Relaxed structures: CaF2

In CaF2, one Ca atom in 8 was replaced by Ti, W or Pb. All runs used one cell of 24 atoms, in which the atoms and the lattice relaxed.

CaF2 (Pnma), relaxed in LDA+U (SIESTA):
{"group": "Pnma", "cell": {"a": 5.786, "b": 3.473, "c": 6.829}, "sites": [["Ca", "4c", 0.2486, 0.75, 0.1139], ["F", "4c", 0.0249, 0.25, 0.3323], ["F", "4c", 0.1431, 0.25, 0.9277]]}

Ti substituting for Ca in CaF2 (Pnma), 1 in 8, spin-polarized, relaxed in r2SCAN (VASP):
24
Lattice="-5.9098 3.5506 0.0645 5.9098 3.5506 -0.0645 0.0754 3.5506 -6.9795" pbc="T T T"
F 0.863 6.192 -6.461
F 0.863 9.786 -6.461
Ca 4.482 6.2 -6.271
Ca -1.428 6.227 -6.206
F 2.914 7.989 -5.809
F -3.063 7.989 -5.708
F -0.077 7.989 -4.673
F -0.065 4.438 -4.596
Ca 1.581 6.159 -4.29
Ca -4.329 6.268 -4.226
F 3.902 6.16 -4.016
F -2.008 6.267 -3.952
F -3.762 4.438 -3.001
Ti 4.672 4.438 -2.952
F 2.297 4.438 -2.914
Ca -1.487 4.438 -2.659
F 0.16 2.602 -2.365
F 0.16 6.274 -2.365
F 2.973 2.519 -1.082
F -2.936 2.807 -1.017
Ca -4.544 4.438 -0.785
Ca 1.558 4.438 -0.771
F 4.882 4.438 -0.724
F -0.792 4.438 -0.516

Ti substituting for Ca in CaF2 (Pnma), 1 in 8, spin-polarized, relaxed in PBEsol (VASP):
24
Lattice="-5.8883 3.542 0.0741 5.8883 3.542 -0.0741 0.0868 3.542 -6.9484" pbc="T T T"
F 0.854 6.178 -6.418
F 0.854 9.761 -6.418
Ca 4.463 6.181 -6.271
Ca -1.426 6.216 -6.197
F 2.929 7.97 -5.794
F -3.035 7.97 -5.689
F -0.035 4.428 -4.551
F -0.054 7.97 -4.627
Ca 1.585 6.141 -4.259
Ca -4.303 6.256 -4.185
F 3.902 6.134 -4.017
F -1.987 6.263 -3.943
F -3.719 4.428 -2.979
Ti 4.678 4.428 -2.959
F 2.304 4.428 -2.892
Ca -1.459 4.428 -2.676
F 0.163 2.585 -2.364
F 0.163 6.27 -2.364
F 2.93 2.524 -1.06
F -2.959 2.79 -0.986
Ca -4.533 4.428 -0.768
Ca 1.555 4.428 -0.756
F 4.858 4.428 -0.749
F -0.797 4.428 -0.534

Ti substituting for Ca in CaF2 (Pnma), 1 in 8, spin-polarized, relaxed in LDA+U (SIESTA):
24
Lattice="-5.7597 3.468 0.0585 5.7597 3.468 -0.0585 0.068 3.468 -6.8257" pbc="T T T"
F 0.851 6.049 -6.327
F 0.851 9.557 -6.327
Ca -1.391 6.078 -6.056
Ca 4.369 6.06 -6.114
F 2.812 7.803 -5.672
F -2.991 7.803 -5.584
F -0.086 7.803 -4.607
F -0.089 4.335 -4.52
Ca 1.529 6.02 -4.202
Ca -4.231 6.118 -4.144
F 3.787 6.04 -3.926
F -1.972 6.098 -3.868
F -3.7 4.335 -2.928
F 2.235 4.335 -2.863
Ti 4.542 4.335 -2.865
Ca -1.466 4.335 -2.578
F 0.167 2.572 -2.29
F 0.167 6.098 -2.29
F 2.931 2.463 -1.086
F -2.829 2.739 -1.028
Ca -4.414 4.335 -0.76
Ca 1.508 4.335 -0.768
F 4.767 4.335 -0.677
F -0.77 4.335 -0.486

W substituting for Ca in CaF2 (Pnma), 1 in 8, spin-polarized, relaxed in r2SCAN (VASP):
24
Lattice="-5.9829 3.5675 -0.0947 5.9829 3.5675 0.0947 -0.1112 3.5675 -7.1264" pbc="T T T"
F 0.828 6.221 -6.606
F 0.828 9.833 -6.606
Ca -1.519 6.291 -6.366
Ca 4.464 6.196 -6.271
F -3.207 8.027 -5.866
F 2.848 8.027 -5.805
F -0.048 8.027 -5.06
F -0.299 4.459 -4.716
Ca -4.553 6.279 -4.478
Ca 1.43 6.207 -4.383
F -2.247 6.336 -4.033
F 3.736 6.15 -3.938
F -3.948 4.459 -3.149
W 4.599 4.459 -2.99
F 1.66 4.459 -2.932
Ca -1.602 4.459 -2.675
F -0.14 2.487 -2.499
F -0.14 6.432 -2.499
F -2.868 2.907 -1.104
F 3.114 2.444 -1.009
Ca -4.569 4.459 -0.891
Ca 1.786 4.459 -0.679
F -0.649 4.459 -0.601
F -0.834 0.892 -0.361

W substituting for Ca in CaF2 (Pnma), 1 in 8, spin-polarized, relaxed in PBEsol (VASP):
24
Lattice="-5.9822 3.5631 -0.1177 5.9822 3.5631 0.1177 -0.1392 3.5631 -7.0835" pbc="T T T"
F 0.803 6.223 -6.555
F 0.803 9.811 -6.555
Ca -1.539 6.275 -6.351
Ca 4.444 6.196 -6.234
F -3.242 8.017 -5.848
F 2.853 8.017 -5.775
F -0.022 8.017 -5.006
F -0.316 4.454 -4.685
Ca -4.578 6.274 -4.451
Ca 1.404 6.197 -4.334
F -2.28 6.333 -4.025
F 3.703 6.138 -3.908
F -3.961 4.454 -3.121
W 4.574 4.454 -2.988
F 1.605 4.454 -2.887
Ca -1.612 4.454 -2.671
F -0.195 2.481 -2.524
F -0.195 6.427 -2.524
F -2.862 2.903 -1.095
F 3.12 2.442 -0.978
Ca -4.535 4.454 -0.856
Ca 1.806 4.454 -0.657
F -0.65 4.454 -0.602
F -0.799 0.891 -0.37

W substituting for Ca in CaF2 (Pnma), 1 in 8, spin-polarized, relaxed in LDA+U (SIESTA):
24
Lattice="-5.8097 3.4841 -0.0877 5.8097 3.4841 0.0877 -0.1024 3.4841 -6.9526" pbc="T T T"
F 0.805 6.066 -6.455
F 0.805 9.613 -6.455
Ca -1.475 6.148 -6.196
Ca 4.335 6.046 -6.108
F -3.128 7.839 -5.711
F 2.753 7.839 -5.635
F -0.042 7.839 -4.974
F -0.302 4.355 -4.619
Ca -4.418 6.13 -4.376
Ca 1.391 6.065 -4.288
F -2.174 6.18 -3.927
F 3.636 6.014 -3.839
F -3.824 4.355 -3.08
F 1.627 4.355 -2.871
W 4.476 4.355 -2.902
Ca -1.545 4.355 -2.602
F -0.103 2.44 -2.398
F -0.103 6.27 -2.398
F -2.775 2.84 -1.087
F 3.035 2.386 -0.999
Ca -4.455 4.355 -0.892
Ca 1.736 4.355 -0.663
F -0.624 4.355 -0.577
F -0.857 0.871 -0.38

Pb substituting for Ca in CaF2 (Pnma), 1 in 8, relaxed in r2SCAN (VASP):
24
Lattice="-5.9973 3.6137 -0.0127 5.9973 3.6137 0.0127 -0.0149 3.6137 -7.0786" pbc="T T T"
F 0.852 6.34 -6.548
F 0.852 9.922 -6.548
Ca -1.513 6.319 -6.309
Ca 4.484 6.329 -6.296
F 2.873 8.131 -6.002
F -3.131 8.131 -5.881
F -0.112 8.131 -4.776
F -0.112 4.517 -4.688
Ca -4.519 6.331 -4.346
Ca 1.478 6.317 -4.334
F -2.189 6.228 -4.124
F 3.808 6.42 -4.111
F 2.111 4.517 -3.054
F -3.942 4.517 -3.006
Ca -1.528 4.517 -2.738
Pb 4.505 4.517 -2.734
F 0.169 2.862 -2.351
F 0.169 6.173 -2.351
F -2.885 2.757 -1.156
F 3.113 2.664 -1.143
Ca 1.448 4.517 -0.812
Ca -4.458 4.517 -0.733
F -0.89 4.517 -0.5
F -0.761 0.903 -0.4

Pb substituting for Ca in CaF2 (Pnma), 1 in 8, relaxed in PBEsol (VASP):
24
Lattice="-5.974 3.6119 -0.0184 5.974 3.6119 0.0184 -0.0216 3.6119 -7.0457" pbc="T T T"
F 0.843 6.339 -6.504
F 0.843 9.915 -6.504
Ca -1.519 6.314 -6.301
Ca 4.455 6.328 -6.283
F 2.877 8.127 -5.997
F -3.108 8.127 -5.873
F -0.104 4.515 -4.655
F -0.095 8.127 -4.733
Ca -4.515 6.328 -4.309
Ca 1.459 6.314 -4.29
F -2.193 6.224 -4.124
F 3.781 6.418 -4.105
F -3.923 4.515 -2.981
F 2.083 4.515 -3.022
Ca -1.517 4.515 -2.75
Pb 4.484 4.515 -2.722
F 0.14 2.85 -2.355
F 0.14 6.18 -2.355
F 3.093 2.668 -1.129
F -2.881 2.75 -1.147
Ca 1.448 4.515 -0.783
Ca -4.427 4.515 -0.713
F -0.881 4.515 -0.509
F -0.742 0.903 -0.404

Pb substituting for Ca in CaF2 (Pnma), 1 in 8, relaxed in LDA+U (SIESTA):
24
Lattice="-5.8467 3.5206 -0.0134 5.8467 3.5206 0.0134 -0.0157 3.5206 -6.9193" pbc="T T T"
F 0.833 6.173 -6.413
F 0.833 9.669 -6.413
Ca -1.47 6.163 -6.15
Ca 4.377 6.159 -6.137
F 2.777 7.921 -5.846
F -3.071 7.921 -5.733
F -0.131 7.921 -4.72
F -0.129 4.401 -4.592
Ca -4.403 6.166 -4.267
Ca 1.444 6.156 -4.253
F -2.141 6.056 -4.028
F 3.706 6.266 -4.015
F 2.042 4.401 -2.991
F -3.853 4.401 -2.947
Ca -1.495 4.401 -2.663
Pb 4.401 4.401 -2.652
F 0.188 2.783 -2.279
F 0.188 6.019 -2.279
F 3.053 2.595 -1.129
F -2.793 2.686 -1.142
Ca 1.416 4.401 -0.801
Ca -4.349 4.401 -0.731
F -0.866 4.401 -0.489
F -0.745 0.88 -0.366
